Relaxed structures: Mn5Ge

The outermost plane of Mn on both faces of a (100) film of Mn5Ge was replaced by Fe or Cu. The film has 24 atoms in its cell. They relaxed, at the in-plane lattice that an earlier step gave it.

A (100) film of Mn5Ge, about 7 Å thick, spin-polarized, relaxed in PBEsol (doubtful):
24
Lattice="3.6923 0 0 0 9.7201 0 0 0 18.579" pbc="T T F"
Ge 1.846 0 6.277
Mn 0 4.86 6.362
Mn 1.846 2.858 6.478
Mn 1.846 6.862 6.478
Mn 0 1.539 6.665
Mn 0 8.181 6.665
Ge 1.846 4.86 8.14
Mn 0 3.13 8.307
Mn 0 6.59 8.307
Mn 0 0 8.482
Mn 1.846 1.588 8.459
Mn 1.846 8.132 8.459
Mn 1.846 3.272 10.12
Mn 0 4.86 10.097
Mn 1.846 6.449 10.12
Mn 0 1.73 10.272
Mn 0 7.99 10.272
Ge 1.846 0 10.439
Mn 0 3.321 11.914
Mn 0 6.399 11.914
Mn 1.846 2.002 12.101
Mn 1.846 7.718 12.101
Mn 0 0 12.217
Ge 1.846 4.86 12.302

A (100) film of Mn5Ge, about 7 Å thick, with Fe for the outermost Mn, spin-polarized, relaxed in PBEsol (doubtful):
24
Lattice="3.6923 0 0 0 9.7201 0 0 0 18.802" pbc="T T F"
Ge 1.846 0 6.496
Fe 1.846 3.088 6.622
Mn 0 4.86 6.579
Fe 1.846 6.632 6.622
Fe 0 1.59 6.698
Fe 0 8.13 6.698
Mn 0 3.145 8.433
Ge 1.846 4.86 8.403
Mn 0 6.575 8.433
Mn 0 0 8.524
Mn 1.846 1.678 8.506
Mn 1.846 8.043 8.506
Mn 1.846 3.182 10.296
Mn 0 4.86 10.278
Mn 1.846 6.538 10.296
Ge 1.846 0 10.399
Mn 0 1.715 10.37
Mn 0 8.005 10.37
Fe 0 3.27 12.104
Fe 0 6.45 12.104
Mn 0 0 12.223
Fe 1.846 1.772 12.18
Fe 1.846 7.948 12.18
Ge 1.846 4.86 12.306

A (100) film of Mn5Ge, about 7 Å thick, with Cu for the outermost Mn, spin-polarized, relaxed in PBEsol (doubtful):
24
Lattice="3.6923 0 0 0 9.7201 0 0 0 18.802" pbc="T T F"
Cu 0 1.609 6.506
Cu 1.846 3.252 6.543
Mn 0 4.86 6.53
Cu 1.846 6.468 6.543
Cu 0 8.111 6.506
Ge 1.846 0 6.593
Mn 1.846 1.697 8.408
Mn 0 3.15 8.436
Mn 0 6.57 8.436
Mn 1.846 8.023 8.408
Mn 0 0 8.543
Ge 1.846 4.86 8.521
Ge 1.846 0 10.281
Mn 0 4.86 10.259
Mn 0 1.71 10.366
Mn 1.846 3.163 10.394
Mn 1.846 6.557 10.394
Mn 0 8.01 10.366
Ge 1.846 4.86 12.209
Mn 0 0 12.272
Cu 1.846 1.608 12.259
Cu 0 3.251 12.296
Cu 0 6.469 12.296
Cu 1.846 8.112 12.259
